Relaxed structures: TiNb3CN3

Films of TiNb3CN3 with (11-20) faces were cut to different thicknesses. Each has the bulk's composition, and bare surfaces. The in-plane lattice was held at the bulk's, and all atoms relaxed.

TiNb3CN3 (R3m), relaxed in r2SCAN:
{"group": "R3m", "cell": {"a": 3.106, "c": 30.476}, "sites": [["C", "3a", 0, 0, 0.7509], ["N", "3a", 0, 0, 0.2463], ["N", "3a", 0, 0, 0.5029], ["N", "3a", 0, 0, 0.9984], ["Nb", "3a", 0, 0, 0.1242], ["Nb", "3a", 0, 0, 0.3782], ["Nb", "3a", 0, 0, 0.6212], ["Ti", "3a", 0, 0, 0.8779]]}

The (11-20) surface of TiNb3CN3 (R3m), 4.6 Å film, relaxed in r2SCAN:
24
Lattice="10.3157 -0.0037 0 -0.9336 5.299 0 0 0 16.081" pbc="T T F"
N -0.435 2.612 6.437
C 7.029 3.966 6.422
N 5.084 0.004 6.545
Nb 8.943 0.647 6.646
N 2.398 1.338 6.648
Nb 6.041 2.029 6.67
Ti 3.364 3.48 6.66
Nb 0.385 4.4 6.683
N 10.305 0.004 8.041
Ti 3.686 0.712 8.041
C 7.493 1.329 8.041
Nb 1.091 1.926 8.041
N 4.601 2.694 8.041
Nb 8.388 3.326 8.041
N 2.036 3.982 8.041
Nb 5.611 4.67 8.041
Nb 8.943 0.647 9.435
N 2.398 1.338 9.433
Nb 6.041 2.029 9.411
Ti 3.364 3.48 9.421
Nb 0.385 4.4 9.398
N 5.084 0.004 9.536
N -0.435 2.612 9.644
C 7.029 3.966 9.659

The (11-20) surface of TiNb3CN3 (R3m), 6.2 Å film, relaxed in r2SCAN:
32
Lattice="10.3157 -0.0037 0 -0.9336 5.299 0 0 0 17.6215" pbc="T T F"
N -0.443 2.538 6.348
C 7.016 3.936 6.415
N 5.052 0.004 6.588
N 2.405 1.417 6.634
Nb 8.982 0.678 6.661
Nb 6.062 1.986 6.686
Ti 3.289 3.452 6.746
Nb 0.384 4.35 6.655
Ti 3.7 0.736 7.877
Nb 0.99 1.998 7.909
Nb 8.438 3.291 7.862
Nb 5.658 4.643 7.905
N 0.024 0.03 8.02
C 7.518 1.315 8.012
N 4.628 2.655 7.993
N 1.974 4.04 8.076
N 2.44 1.391 9.546
N 5.094 0.005 9.628
N -0.442 2.679 9.601
C 7.051 3.964 9.609
Nb 6.125 1.994 9.717
Ti 3.233 3.386 9.745
Nb 0.523 4.648 9.712
Nb 8.904 0.641 9.759
Ti 3.755 0.802 10.875
Nb 5.596 4.635 10.936
Nb 0.851 1.7 10.966
N 4.585 2.653 11.034
Nb 8.515 3.328 10.96
N 1.938 4.066 10.988
C 7.483 1.286 11.207
N -0.91 5.187 11.274

The (11-20) surface of TiNb3CN3 (R3m), 7.7 Å film, relaxed in r2SCAN:
40
Lattice="10.3157 -0.0037 0 -0.9336 5.299 0 0 0 19.162" pbc="T T F"
N -0.445 2.555 6.298
C 7.018 3.957 6.444
N 4.115 5.289 6.519
Nb 8.997 0.701 6.617
Nb 0.379 4.39 6.633
N 2.404 1.355 6.685
Nb 5.993 1.913 6.675
Ti 3.295 3.471 6.73
Nb 0.965 2.059 7.846
Nb 8.443 3.298 7.819
Ti 3.697 0.699 7.931
Nb 5.641 4.635 7.885
N 0.026 0.039 8.041
C 7.49 1.324 7.977
N 4.629 2.646 8.037
N 1.991 4.021 8.076
Nb 8.819 0.613 9.581
N 2.367 1.37 9.581
Nb 6.129 2.058 9.581
N -0.406 2.655 9.581
Ti 3.344 3.296 9.581
C 7.068 3.96 9.581
Nb 0.605 4.646 9.581
N 4.184 5.263 9.581
N 0.026 0.039 11.121
N 4.629 2.646 11.125
N 1.991 4.021 11.086
Ti 3.697 0.699 11.231
C 7.49 1.324 11.185
Nb 0.965 2.059 11.316
Nb 8.443 3.298 11.343
Nb 5.641 4.635 11.277
Ti 3.295 3.471 12.432
Nb 8.997 0.701 12.545
N 2.404 1.355 12.477
Nb 5.993 1.913 12.487
Nb 0.379 4.39 12.529
N 4.115 5.289 12.643
C 7.018 3.957 12.718
N -0.445 2.555 12.864
